Relaxed structures: ScLaBiFeO6

Biaxial strain was applied to ScLaBiFeO6 in the (0001) plane. Positive strain is tensile. Indices refer to the conventional cell of the ordered crystal (R3). The atoms and the rest of the lattice relaxed, so that the only stress is the imposed one.

ScLaBiFeO6 (R3), +0.8% biaxial strain in the (0001) plane, spin-polarized, relaxed in PBEsol (VASP):
{"group": "R3", "cell": {"a": 5.702, "c": 13.712}, "sites": [["Bi", "3a", 0, 0, 0.0024], ["Fe", "3a", 0, 0, 0.7751], ["La", "3a", 0, 0, 0.5212], ["O", "9b", 0.0034, 0.4211, 0.0424], ["O", "9b", 0.0264, 0.5992, 0.546], ["Sc", "3a", 0, 0, 0.2822]]}

ScLaBiFeO6 (R3), +1.6% biaxial strain in the (0001) plane, spin-polarized, relaxed in PBEsol (VASP):
{"group": "R3", "cell": {"a": 5.747, "c": 13.599}, "sites": [["Bi", "3a", 0, 0, 0.0024], ["Fe", "3a", 0, 0, 0.7747], ["La", "3a", 0, 0, 0.5229], ["O", "9b", 0.0025, 0.4206, 0.0418], ["O", "9b", 0.0271, 0.601, 0.5462], ["Sc", "3a", 0, 0, 0.282]]}

ScLaBiFeO6 (R3), +2.4% biaxial strain in the (0001) plane, spin-polarized, relaxed in PBEsol (VASP):
{"group": "R3", "cell": {"a": 5.792, "c": 13.499}, "sites": [["Bi", "3a", 0, 0, 0.0023], ["Fe", "3a", 0, 0, 0.7742], ["La", "3a", 0, 0, 0.5246], ["O", "9b", 0.0016, 0.4202, 0.0412], ["O", "9b", 0.0279, 0.6027, 0.5465], ["Sc", "3a", 0, 0, 0.2819]]}

ScLaBiFeO6 (R3), +2.4% biaxial strain in the (0001) plane, other dimensions held, spin-polarized, relaxed in PBEsol (VASP):
{"group": "R3", "cell": {"a": 5.792, "c": 13.834}, "sites": [["Bi", "3a", 0, 0, 0.9983], ["Fe", "3a", 0, 0, 0.7729], ["La", "3a", 0, 0, 0.5186], ["O", "9b", 0.0044, 0.4243, 0.0436], ["O", "9b", 0.0267, 0.6017, 0.5477], ["Sc", "3a", 0, 0, 0.2826]]}
